Relaxed structures from a DFT study of interstitial Co in GaAs (F-43m)

They can include metastable forms and reference structures, such as a clean host or a free molecule. Learned potentials proposed many of the starting structures, and made any amorphous part.

A periodic cell (As27CoGa27, charge +3), relaxed in r2SCAN:
55
Lattice="-8.502 0 8.502 0 8.502 8.502 -8.502 8.502 0" pbc="T T T"
Ga -0.098 0.159 0.078
Ga -5.691 5.674 0.108
Ga -2.765 0.154 2.751
Ga -8.491 5.676 2.847
Ga -5.677 8.469 2.849
Ga -5.674 2.839 2.863
Ga -2.848 5.656 2.856
As -4.255 4.237 4.262
As -7.077 7.059 4.261
As -9.89 9.938 4.302
Ga -5.673 0.047 5.668
Ga -8.48 2.84 5.67
Ga -2.857 2.84 5.678
Ga -11.226 5.666 5.652
Ga -5.667 5.652 5.673
Ga -0.096 5.667 5.691
Ga -8.489 8.467 5.665
Ga -2.843 8.464 5.681
Ga -5.664 11.178 5.673
As -7.078 4.237 7.086
As -9.906 7.077 7.104
As -4.254 7.058 7.086
As -12.745 9.884 7.097
As -7.1 9.864 7.111
As -9.931 12.713 7.117
Ga -5.663 2.839 8.482
Ga -11.35 2.882 8.503
Ga -8.485 5.656 8.492
Ga -2.841 5.674 8.496
Ga -11.328 8.489 8.513
Ga -5.658 8.465 8.498
Ga -8.501 11.312 8.512
As -9.93 4.277 9.912
As -12.737 7.078 9.934
As -7.097 7.077 9.919
As -9.917 9.899 9.921
As -4.296 9.946 9.889
As -12.725 12.713 9.907
As -7.107 12.715 9.942
As -9.92 15.571 9.926
As -15.546 9.938 9.951
Ga -5.646 5.669 11.237
Ga -8.533 2.864 11.307
Ga -8.509 8.492 11.333
Ga -11.329 11.311 11.336
As -9.921 7.077 12.745
As -12.729 9.864 12.737
As -7.095 9.89 12.749
As -9.895 12.713 12.729
As -12.699 15.531 12.725
As -15.48 12.778 12.865
Co -14.223 14.429 14.14
As -9.96 9.951 15.545
As -12.87 12.818 15.465
As -15.632 15.541 15.652

A periodic cell (As27CoGa27, charge +3, atomic moments summing to 3.3 μB), relaxed in r2SCAN:
55
Lattice="-8.502 0 8.502 0 8.502 8.502 -8.502 8.502 0" pbc="T T T"
Ga -0.089 0.095 0.076
Ga -2.799 2.819 0.063
Ga -5.692 5.694 0.109
Ga -2.785 0.093 2.768
Ga -0.082 2.807 2.774
Ga -5.678 2.855 2.864
Ga -8.499 5.683 2.863
Ga -2.866 5.676 2.868
Ga -5.684 8.497 2.867
As -4.267 4.253 4.272
As -7.091 7.082 4.273
As -9.924 9.923 4.297
Ga -5.679 0.082 5.683
Ga -8.497 2.854 5.685
Ga -2.86 2.855 5.68
Ga -11.255 5.692 5.67
Ga -5.679 5.673 5.682
Ga -0.106 5.691 5.689
Ga -8.496 8.499 5.68
Ga -2.863 8.498 5.687
Ga -5.681 11.265 5.681
As -7.091 4.255 7.095
As -9.919 7.106 7.117
As -4.267 7.082 7.095
As -12.749 9.924 7.117
As -7.109 9.917 7.114
As -9.939 12.74 7.118
Ga -5.683 2.856 8.5
Ga -8.494 5.676 8.498
Ga -2.859 5.687 8.503
Ga -11.338 8.521 8.526
Ga -5.675 8.499 8.499
Ga -8.515 11.345 8.523
As -9.937 4.299 9.927
As -12.746 7.107 9.945
As -7.113 7.108 9.923
As -15.566 9.922 9.94
As -9.931 9.931 9.934
As -4.295 9.932 9.921
As -12.748 12.74 9.926
As -7.109 12.742 9.946
As -9.927 15.561 9.935
Ga -5.675 5.689 11.257
Ga -8.522 8.524 11.342
Ga -11.342 11.346 11.35
As -9.941 7.108 12.749
As -12.751 9.916 12.755
As -7.107 9.924 12.754
As -15.602 12.735 12.77
As -9.916 12.741 12.756
As -12.734 15.591 12.751
Co -14.194 14.189 14.17
As -9.942 9.932 15.568
As -12.766 12.754 15.599
As -15.617 15.591 15.631

A periodic cell (As27CoGa27, charge +3, atomic moments summing to 2 μB), relaxed in r2SCAN:
55
Lattice="-8.502 0 8.502 0 8.502 8.502 -8.502 8.502 0" pbc="T T T"
Ga -2.817 0.014 2.821
Ga -5.665 2.85 2.838
Ga -8.499 5.695 2.818
As -4.249 4.24 4.253
As -7.081 7.072 4.252
As -9.919 9.912 4.254
Ga -8.513 8.503 5.645
Ga -5.682 0.015 5.683
Ga -8.502 2.832 5.683
Ga -2.834 2.849 5.667
Ga -11.302 5.724 5.702
Ga -5.665 5.681 5.665
Ga -5.748 11.295 5.749
As -7.079 4.239 7.081
As -9.9 7.079 7.11
As -4.25 7.071 7.082
As -12.75 9.913 7.083
As -7.118 9.856 7.122
As -9.918 12.74 7.084
Ga -8.502 0.009 8.505
Ga -11.322 2.832 8.506
Ga -5.681 2.831 8.501
Ga -8.502 5.65 8.504
Ga -14.186 5.696 8.507
Ga -2.816 5.694 8.497
Ga -11.361 8.508 8.496
Ga -5.641 8.505 8.514
Ga -8.503 11.366 8.505
As -9.924 4.24 9.929
As -12.752 7.072 9.926
As -7.107 7.083 9.9
As -15.592 9.906 9.915
As -9.889 9.864 9.893
As -4.251 9.911 9.926
As -12.745 12.741 9.912
As -7.082 12.739 9.923
As -9.914 15.583 9.915
Ga -8.501 2.833 11.326
Ga -11.338 5.683 11.342
Ga -5.7 5.725 11.301
Ga -14.182 8.52 11.326
Ga -11.266 11.303 11.265
Ga -8.493 8.509 11.364
As -9.913 12.74 12.747
As -9.921 7.073 12.757
As -12.755 9.919 12.757
As -7.081 9.914 12.754
As -15.59 12.74 12.765
Co -12.768 12.7 12.765
As -12.752 15.59 12.754
Ga -8.502 5.696 14.189
Ga -11.324 8.521 14.183
As -9.912 9.905 15.597
As -12.762 12.738 15.597
As -15.589 15.587 15.594

A periodic cell (As27CoGa27, charge +1, atomic moments summing to 1.9 μB), relaxed in r2SCAN:
55
Lattice="-8.502 0 8.502 0 8.502 8.502 -8.502 8.502 0" pbc="T T T"
Ga 0 0.004 0.002
Ga -2.822 2.82 0.004
Ga -2.818 0.015 2.82
Ga -5.67 2.842 2.837
Ga -2.835 5.661 2.84
Ga -5.685 8.487 2.821
Ga -8.498 11.321 2.826
As -4.25 4.249 4.253
As -7.086 7.072 4.254
As -9.917 9.925 4.26
Ga -8.502 8.496 5.647
Ga -5.684 0.015 5.685
Ga -2.833 2.842 5.669
Ga -11.294 5.729 5.716
Ga -5.667 5.661 5.666
Ga -2.818 8.487 5.686
Ga -5.715 11.274 5.721
Ga -8.494 14.181 5.688
As -7.083 4.247 7.084
As -9.891 7.104 7.116
As -4.252 7.073 7.086
As -12.745 9.924 7.087
As -7.106 9.884 7.112
As -9.915 12.75 7.088
Ga -8.503 5.636 8.504
Ga -11.36 8.495 8.505
Ga -5.643 8.496 8.504
Ga -14.182 11.321 8.502
Ga -8.502 11.348 8.504
Ga -11.318 14.182 8.505
Ga -5.686 14.181 8.502
As -9.92 4.246 9.927
As -12.751 7.072 9.924
As -7.113 7.106 9.892
As -15.587 9.912 9.919
As -9.896 9.885 9.899
As -4.257 9.925 9.924
As -12.75 12.751 9.921
As -7.087 12.751 9.921
As -9.915 15.597 9.917
Ga -5.711 5.73 11.29
Ga -11.291 11.275 11.287
Ga -8.509 14.18 11.321
Ga -8.503 8.496 11.361
As -9.917 7.073 12.756
As -12.753 9.9 12.756
As -7.086 9.924 12.75
As -15.578 12.751 12.759
Co -12.761 12.776 12.753
As -9.927 12.751 12.753
As -12.753 15.608 12.755
Ga -8.506 11.322 14.182
As -9.917 9.912 15.592
As -12.755 12.751 15.589
As -15.589 15.598 15.595

A periodic cell (As27CoGa27, charge -1), relaxed in r2SCAN:
55
Lattice="-8.502 0 8.502 0 8.502 8.502 -8.502 8.502 0" pbc="T T T"
Ga -0.225 0.202 0.205
Ga -2.915 0.033 2.907
As -4.237 4.24 4.242
As -7.076 7.069 4.234
As -9.907 9.948 4.262
Ga -5.657 5.649 5.656
Ga -8.496 8.496 5.651
Ga -11.329 11.334 5.69
As -12.754 9.861 7.047
As -7.073 4.224 7.076
As -9.902 7.056 7.052
As -4.236 7.068 7.079
As -7.059 9.903 7.056
As -9.884 12.756 7.079
Ga -8.491 5.659 8.492
Ga -11.337 8.461 8.474
Ga -5.656 8.497 8.494
Ga -14.161 11.278 8.466
Ga -8.474 11.325 8.481
Ga -11.311 14.15 8.485
As -12.699 12.678 9.849
As -9.922 4.263 9.914
As -12.766 7.035 9.873
As -7.048 7.055 9.906
As -9.866 9.849 9.878
As -4.262 9.95 9.901
As -7.071 12.757 9.896
As -15.594 9.991 9.997
As -10.007 15.584 10.004
Ga -14.092 14.108 11.247
Ga -11.325 5.686 11.334
Ga -14.165 8.457 11.282
Ga -8.465 8.46 11.349
Ga -11.283 11.273 11.279
Ga -5.686 11.328 11.336
Ga -8.484 14.155 11.307
Ga -16.967 11.465 11.433
As -12.681 9.818 12.676
As -9.845 12.676 12.692
As -9.86 7.033 12.781
As -7.032 9.854 12.771
As -15.405 12.825 12.832
As -12.767 15.491 12.772
Ga -14.094 11.204 14.087
Ga -11.235 14.107 14.087
Ga -11.29 8.455 14.16
Ga -8.462 11.28 14.159
Ga -16.913 14.242 14.312
Ga -14.228 16.874 14.253
Co -14.536 14.403 14.558
As -12.844 12.84 15.382
As -10.007 9.999 15.583
As -15.793 15.873 15.814
Ga -14.299 14.247 16.931
Ga -11.45 11.475 16.951

A periodic cell (As27CoGa27, charge -1, atomic moments summing to 1.6 μB), relaxed in r2SCAN:
55
Lattice="-8.502 0 8.502 0 8.502 8.502 -8.502 8.502 0" pbc="T T T"
Ga -5.648 2.834 2.818
Ga -8.423 5.715 2.794
Ga -11.309 8.501 2.809
As -4.237 4.266 4.237
As -7.039 7.152 4.227
As -9.906 9.911 4.236
Ga -2.82 2.833 5.647
Ga -8.454 2.852 5.627
Ga -5.649 5.706 5.648
Ga -8.586 8.406 5.647
Ga -14.139 8.5 5.64
Ga -5.981 11.176 5.982
As -9.987 6.961 7.04
As -4.228 7.153 7.04
As -7.056 4.273 7.058
As -12.727 9.905 7.059
As -9.897 12.76 7.058
As -7.26 9.709 7.266
Ga -2.792 5.714 8.418
Ga -8.478 0.054 8.474
Ga -5.625 2.849 8.451
Ga -11.334 2.855 8.486
Ga -14.168 5.715 8.511
Ga -8.492 5.658 8.506
Ga -11.318 8.463 8.466
Ga -8.547 11.346 8.547
Ga -5.644 8.402 8.592
As -12.666 12.765 9.796
As -9.924 4.253 9.929
As -12.757 7.14 9.938
As -9.89 9.861 9.901
As -4.234 9.911 9.906
As -15.565 9.977 9.893
As -7.058 12.763 9.899
As -9.879 15.611 9.878
As -7.02 6.947 10.007
Ga -8.487 2.852 11.339
Ga -11.328 5.703 11.327
Ga -8.456 8.455 11.322
Ga -11.263 11.377 11.263
Ga -14.112 8.642 11.362
Ga -14.025 13.994 11.392
As -7.056 9.907 12.731
As -9.808 12.771 12.675
As -12.724 15.597 12.732
As -9.939 7.139 12.757
As -12.759 10.177 12.754
As -15.641 12.735 12.821
Co -13.233 12.559 13.246
Ga -11.369 8.643 14.106
Ga -11.377 14.017 14.053
Ga -8.515 5.708 14.163
As -9.896 9.976 15.56
As -12.818 12.74 15.641
As -15.577 15.617 15.572

A periodic cell (As27CoGa27, atomic moments summing to 1 μB), relaxed in r2SCAN:
55
Lattice="-8.502 0 8.502 0 8.502 8.502 -8.502 8.502 0" pbc="T T T"
Ga -0.199 0.201 0.187
Ga -2.834 5.67 2.839
Ga -2.885 0.023 2.877
As -4.246 4.238 4.249
As -7.072 7.07 4.237
As -9.919 9.923 4.273
Ga -5.657 5.655 5.659
Ga -8.49 8.488 5.654
Ga -11.34 11.328 5.684
As -7.073 4.235 7.078
As -9.901 7.06 7.062
As -4.233 7.069 7.076
As -12.761 9.87 7.062
As -7.057 9.897 7.06
As -9.878 12.75 7.055
Ga -11.412 2.919 8.498
Ga -14.212 5.736 8.49
Ga -8.49 5.659 8.494
Ga -11.327 8.475 8.476
Ga -5.654 8.486 8.492
Ga -14.161 11.306 8.475
Ga -8.47 11.328 8.473
Ga -11.3 14.157 8.467
As -9.923 4.268 9.919
As -12.74 7.071 9.905
As -7.057 7.058 9.908
As -9.872 9.876 9.876
As -4.273 9.929 9.917
As -12.695 12.702 9.857
As -7.058 12.747 9.892
As -15.58 9.982 9.984
As -9.98 15.581 9.981
Ga -14.166 8.472 11.308
Ga -8.474 8.475 11.331
Ga -11.285 11.292 11.286
Ga -5.684 11.325 11.346
Ga -14.115 14.112 11.251
Ga -8.47 14.16 11.304
Ga -8.512 2.907 11.395
As -9.896 7.069 12.748
As -12.688 9.85 12.689
As -9.857 12.703 12.698
As -7.063 9.871 12.769
As -15.459 12.776 12.792
As -12.767 15.498 12.774
Ga -14.108 11.218 14.105
Ga -11.243 14.116 14.117
Ga -11.308 8.471 14.165
Ga -8.475 11.309 14.165
Ga -16.968 14.24 14.211
Ga -14.219 16.919 14.218
Co -14.543 14.385 14.549
As -12.809 12.796 15.447
As -9.991 9.989 15.578
As -15.775 15.791 15.807

A periodic cell (As27CoGa27, atomic moments summing to 2.5 μB), relaxed in r2SCAN:
55
Lattice="-8.502 0 8.502 0 8.502 8.502 -8.502 8.502 0" pbc="T T T"
Ga -2.832 2.833 0.007
Ga -2.829 0.006 2.83
Ga -2.837 5.676 2.837
Ga -8.502 11.333 2.841
As -7.092 7.091 4.25
As -4.255 4.253 4.25
As -9.923 9.917 4.254
Ga -5.674 0.005 5.676
Ga -8.501 2.834 5.67
Ga -2.839 2.833 5.666
Ga -11.29 5.701 5.72
Ga -5.671 5.676 5.664
Ga -8.513 8.497 5.662
Ga -2.831 8.505 5.672
Ga -5.715 11.263 5.736
Ga -8.507 14.168 5.679
As -7.084 4.257 7.085
As -9.895 7.098 7.112
As -4.256 7.09 7.086
As -12.751 9.916 7.086
As -7.13 9.875 7.13
As -9.922 12.749 7.083
Ga -8.506 0.015 8.5
Ga -8.493 5.649 8.515
Ga -2.825 5.67 8.493
Ga -11.344 8.497 8.496
Ga -5.66 8.489 8.516
Ga -14.169 11.334 8.501
Ga -8.507 11.334 8.499
Ga -5.688 14.186 8.5
As -9.92 4.257 9.927
As -12.755 7.09 9.918
As -7.082 7.077 9.924
As -15.593 9.928 9.915
As -9.872 9.875 9.879
As -4.257 9.919 9.921
As -12.734 12.744 9.914
As -7.093 12.754 9.915
As -9.923 15.599 9.907
Ga -5.681 5.676 11.32
Ga -14.18 8.512 11.329
Ga -8.488 8.487 11.348
Ga -11.277 11.264 11.281
Ga -5.674 11.34 11.334
Ga -8.511 14.185 11.318
As -9.922 12.75 12.743
As -9.916 7.088 12.754
As -12.751 9.938 12.755
As -7.085 9.918 12.752
As -15.586 12.741 12.776
Co -12.74 12.749 12.767
As -12.744 15.595 12.763
As -9.921 9.929 15.587
As -12.762 12.751 15.593
As -15.599 15.597 15.588

A periodic cell (As27CoGa27, charge +2, atomic moments summing to 2.7 μB), relaxed in r2SCAN:
55
Lattice="-8.502 0 8.502 0 8.502 8.502 -8.502 8.502 0" pbc="T T T"
Ga -2.808 2.82 0.033
Ga -0.064 0.103 0.058
Ga -5.674 5.667 0.076
Ga -2.776 0.104 2.777
Ga -5.672 2.843 2.849
Ga -0.032 2.822 2.801
Ga -8.495 5.672 2.846
Ga -2.847 5.662 2.849
Ga -5.675 8.484 2.853
As -4.254 4.241 4.258
As -7.081 7.068 4.26
As -9.903 9.927 4.281
Ga -5.67 0.065 5.67
Ga -8.494 2.845 5.669
Ga -2.845 2.842 5.673
Ga -11.273 5.661 5.668
Ga -5.669 5.656 5.671
Ga -0.066 5.665 5.677
Ga -8.49 8.484 5.666
Ga -2.851 8.483 5.677
Ga -5.666 11.261 5.676
As -7.083 4.241 7.086
As -9.913 7.089 7.094
As -4.256 7.065 7.085
As -12.74 9.901 7.101
As -7.097 9.902 7.099
As -9.92 12.727 7.105
Ga -5.667 2.841 8.492
Ga -8.496 5.662 8.49
Ga -2.841 5.667 8.497
Ga -11.33 8.492 8.514
Ga -5.664 8.485 8.489
Ga -8.505 11.319 8.513
As -9.923 4.267 9.92
As -12.745 7.088 9.937
As -7.096 7.087 9.904
As -15.561 9.923 9.935
As -9.915 9.901 9.927
As -4.28 9.927 9.907
As -12.738 12.727 9.918
As -7.102 12.73 9.931
As -9.919 15.567 9.923
Ga -5.66 5.671 11.266
Ga -8.505 8.488 11.336
Ga -11.332 11.318 11.336
As -12.743 9.901 12.747
As -7.1 9.909 12.744
As -9.916 12.731 12.738
As -12.704 15.585 12.702
As -9.932 7.087 12.751
As -15.589 12.722 12.753
Co -14.193 14.334 14.151
As -9.937 9.929 15.561
As -12.75 12.731 15.597
As -15.635 15.585 15.645

A periodic cell (As27CoGa27, atomic moments summing to 1 μB), relaxed in r2SCAN:
55
Lattice="-8.502 0 8.502 0 8.502 8.502 -8.502 8.502 0" pbc="T T T"
Ga -5.672 5.671 0.006
Ga -2.837 5.641 2.833
Ga -5.659 8.483 2.829
Ga -8.499 11.316 2.832
Ga -5.682 2.826 2.879
As -7.065 7.052 4.244
As -9.914 9.897 4.245
As -4.246 4.235 4.266
Ga -8.498 8.459 5.629
Ga -5.665 5.636 5.681
Ga -2.837 8.476 5.674
Ga -11.332 11.309 5.669
Ga -8.497 14.139 5.673
As -7.088 4.223 7.092
As -4.236 7.031 7.083
As -9.9 7.06 7.08
As -12.747 9.891 7.085
As -7.154 9.869 7.131
As -9.921 12.73 7.088
Co -5.169 10.777 7.989
Ga -8.508 5.635 8.509
Ga -5.655 8.389 8.502
Ga -11.331 8.471 8.492
Ga -14.166 11.308 8.501
Ga -8.539 11.315 8.521
Ga -11.336 14.131 8.504
Ga -8.498 16.988 8.492
As -9.932 4.214 9.916
As -7.094 7.039 9.941
As -12.748 7.068 9.923
As -15.584 9.893 9.918
As -9.93 9.88 9.93
As -12.751 12.72 9.925
As -7.077 12.722 9.912
As -9.909 15.558 9.903
As -4.289 9.895 9.983
Ga -8.505 8.474 11.346
Ga -11.339 11.295 11.33
Ga -14.171 14.127 11.348
Ga -8.49 14.147 11.322
Ga -11.309 16.964 11.328
As -12.743 9.889 12.747
As -9.896 12.706 12.732
As -12.752 15.565 12.738
As -9.917 7.049 12.757
As -7.089 9.887 12.765
As -15.579 12.71 12.774
Ga -11.275 14.167 14.105
Ga -14.133 11.3 14.164
Ga -8.491 11.302 14.175
Ga -14.162 16.978 14.169
As -9.91 9.895 15.579
As -12.732 12.835 15.57
As -15.589 15.569 15.585
Ga -11.323 11.317 16.959

A periodic cell (As27CoGa27, atomic moments summing to 1 μB), relaxed in r2SCAN:
55
Lattice="-8.502 0 8.502 0 8.502 8.502 -8.502 8.502 0" pbc="T T T"
Ga -2.831 0.005 2.833
Ga -8.501 5.678 2.826
Ga -2.891 5.679 2.842
Ga -8.472 11.293 2.821
As -4.273 4.25 4.26
As -7.084 7.089 4.25
As -9.919 9.918 4.256
Ga -2.834 2.84 5.662
Ga -5.68 5.667 5.667
Ga -8.505 8.497 5.671
Ga -8.516 14.184 5.719
As -4.216 7.077 7.047
As -7.083 4.245 7.08
As -9.913 7.07 7.088
As -12.747 9.906 7.065
As -7.081 9.929 7.069
As -9.934 12.756 7.098
Ga -5.577 8.551 8.422
Ga -8.499 0.013 8.506
Ga -5.658 2.828 8.486
Ga -14.177 5.682 8.496
Ga -8.462 5.663 8.5
Ga -11.333 8.497 8.491
Ga -8.498 11.343 8.494
Ga -11.333 14.174 8.506
As -12.766 7.103 9.914
As -7.067 7.21 9.858
As -15.573 9.914 9.909
As -9.927 9.93 9.902
As -4.228 9.941 9.918
As -12.751 12.756 9.9
As -7.087 12.763 9.909
As -9.918 15.597 9.913
As -9.973 4.255 9.96
Co -8.031 5.245 10.943
Ga -5.668 5.678 11.272
Ga -14.176 8.508 11.333
Ga -8.503 8.523 11.31
Ga -5.673 11.344 11.321
Ga -11.332 11.35 11.317
As -9.898 7.066 12.725
As -12.739 9.924 12.733
As -7.086 9.927 12.737
As -9.917 12.76 12.74
As -12.771 15.586 12.722
As -15.618 12.751 12.84
Ga -11.305 8.511 14.136
Ga -5.675 8.503 14.148
Ga -11.34 14.189 14.147
Ga -14.127 11.324 14.172
Ga -8.495 11.344 14.151
As -9.901 9.926 15.573
As -12.748 12.777 15.579
As -15.589 15.612 15.592
Ga -11.331 11.341 16.963

A periodic cell (As27CoGa27, charge -1), relaxed in r2SCAN:
55
Lattice="-8.502 0 8.502 0 8.502 8.502 -8.502 8.502 0" pbc="T T T"
Ga -5.66 5.673 0.028
Ga -8.47 5.652 2.836
Ga -8.493 11.298 2.834
As -4.248 4.244 4.253
As -7.079 7.094 4.257
As -9.921 9.888 4.255
Ga -5.678 0.014 5.675
Ga -8.502 2.84 5.665
Ga -5.667 5.667 5.673
Ga -0.029 5.681 5.664
Ga -8.497 8.502 5.693
Ga -11.336 11.315 5.663
As -7.093 4.26 7.095
As -9.94 7.064 7.06
As -4.256 7.1 7.087
As -12.754 9.917 7.092
As -7.067 9.954 7.068
As -9.922 12.744 7.076
Ga -5.664 2.835 8.497
Ga -8.513 5.688 8.518
Ga -2.836 5.656 8.475
Ga -11.326 8.493 8.494
Ga -5.691 8.509 8.507
Ga -8.5 11.338 8.5
Ga -2.829 11.306 8.504
As -9.906 4.227 9.92
As -12.737 7.092 9.93
As -7.055 7.063 9.945
As -15.57 9.907 9.918
As -9.916 9.917 9.92
As -4.243 9.887 9.933
As -12.736 12.747 9.887
As -7.072 12.739 9.924
As -9.897 15.55 9.903
Ga -11.323 5.652 11.329
Ga -14.148 8.498 11.347
Ga -8.492 8.492 11.327
Ga -11.342 11.347 11.34
Ga -5.659 11.313 11.34
Ga -14.124 14.121 11.339
Ga -11.31 16.952 11.321
As -9.93 7.099 12.745
As -15.665 12.798 12.73
As -9.891 12.751 12.735
As -12.756 9.923 12.755
As -7.094 9.921 12.757
As -12.778 15.643 12.765
Co -13.696 13.646 13.709
Ga -11.338 14.13 14.127
Ga -11.348 8.508 14.155
Ga -14.151 11.36 14.15
As -9.915 9.912 15.578
As -15.575 15.568 15.582
As -12.728 12.788 15.667
Ga -16.99 16.994 16.991

A periodic cell (As64CoGa64, atomic moments summing to 1 μB), relaxed in r2SCAN:
129
Lattice="-11.336 0 11.336 0 11.336 11.336 -11.336 11.336 0" pbc="T T T"
Ga -5.668 5.677 0.007
Ga -5.67 2.844 2.844
Ga 0 2.832 2.833
Ga -8.496 5.669 2.83
Ga -11.335 8.504 2.83
As -7.058 7.076 4.238
As -9.916 9.919 4.248
As -12.751 12.747 4.25
As -4.244 4.249 4.25
Ga -8.502 8.47 5.629
Ga -5.668 0 5.666
Ga -8.501 2.835 5.666
Ga -5.663 5.647 5.667
Ga -11.324 5.674 5.666
Ga 0 5.665 5.664
Ga -2.844 8.51 5.677
Ga -11.333 11.335 5.67
Ga -14.167 14.166 5.666
Ga -8.504 14.167 5.679
As -7.087 4.247 7.088
As -4.236 7.045 7.072
As -9.912 7.089 7.091
As -12.752 9.917 7.083
As -7.163 9.901 7.114
As -15.584 12.751 7.083
As -9.934 12.764 7.091
As -12.749 15.581 7.079
Co -5.167 10.793 7.986
Ga -8.5 -0.001 8.499
Ga -8.504 5.66 8.507
Ga -5.654 8.415 8.49
Ga -11.335 8.505 8.504
Ga -14.167 11.335 8.501
Ga -8.544 11.343 8.517
Ga -17.002 14.167 8.501
Ga -11.343 14.175 8.504
Ga -14.166 16.981 8.497
Ga -8.511 17.014 8.501
As -9.929 4.243 9.915
As -12.749 7.076 9.91
As -7.093 7.076 9.929
As -15.583 9.916 9.916
As -9.937 9.921 9.938
As -7.079 12.742 9.914
As -18.42 12.752 9.918
As -12.752 12.752 9.922
As -15.588 15.583 9.924
As -9.921 15.59 9.917
As -12.744 18.413 9.893
As -4.277 9.915 9.988
Ga -11.338 0.005 11.331
Ga -8.502 2.835 11.333
Ga -11.335 5.665 11.337
Ga -14.164 8.496 11.327
Ga -8.505 8.507 11.341
Ga -17.002 11.333 11.333
Ga -11.347 11.334 11.348
Ga -14.167 14.168 11.336
Ga -8.493 14.174 11.325
Ga -2.844 14.17 11.338
Ga -17.01 16.993 11.341
Ga -11.334 17.007 11.33
Ga -14.137 19.813 11.332
Ga -8.502 19.837 11.334
Ga -5.681 11.347 11.38
As -12.753 4.247 12.749
As -15.576 7.085 12.749
As -18.422 9.92 12.749
As -9.907 12.753 12.741
As -12.747 15.589 12.75
As -15.594 18.426 12.743
As -12.751 21.259 12.75
As -9.918 7.083 12.755
As -12.754 9.908 12.753
As -7.102 9.923 12.772
As -21.253 12.756 12.75
As -15.585 12.751 12.75
As -4.257 12.769 12.77
As -18.419 15.575 12.764
As -7.083 15.588 12.752
As -9.918 18.42 12.752
Ga -14.165 5.667 14.171
Ga -16.994 8.503 14.152
Ga -11.34 8.494 14.174
Ga -5.67 8.505 14.169
Ga -19.835 11.339 14.17
Ga -14.168 11.326 14.153
Ga -8.513 11.336 14.181
Ga -2.837 11.337 14.168
Ga -17.003 14.155 14.178
Ga -11.322 14.166 14.155
Ga -19.838 16.999 14.171
Ga -14.169 17.011 14.157
As -12.76 7.087 15.595
As -15.579 9.916 15.567
As -9.919 9.91 15.587
As -18.42 12.745 15.605
As -12.732 12.732 15.565
As -7.086 12.754 15.587
As -21.251 15.581 15.588
As -15.584 15.592 15.576
As -9.916 15.588 15.58
As -18.414 18.414 15.584
As -12.747 18.417 15.581
As -15.586 21.255 15.585
Ga -14.112 14.191 16.944
Ga -16.974 11.332 16.988
Ga -11.32 11.329 17.002
Ga -17.001 17.001 17.006
Ga -19.832 19.834 16.998
Ga -14.165 19.836 16.998
As -12.733 9.917 18.41
As -9.915 12.753 18.418
As -15.57 12.862 18.408
As -18.433 15.601 18.424
As -12.743 15.593 18.418
As -21.254 18.422 18.41
As -15.583 18.422 18.417
As -18.419 21.253 18.418
Ga -11.321 8.505 19.829
Ga -14.152 11.339 19.8
Ga -17.017 14.202 19.849
Ga -11.343 14.158 19.835
Ga -14.174 17 19.834
Ga -17.003 19.836 19.836
As -12.771 12.748 21.252
As -15.591 15.6 21.266
As -18.42 18.421 21.254
As -21.252 21.258 21.256
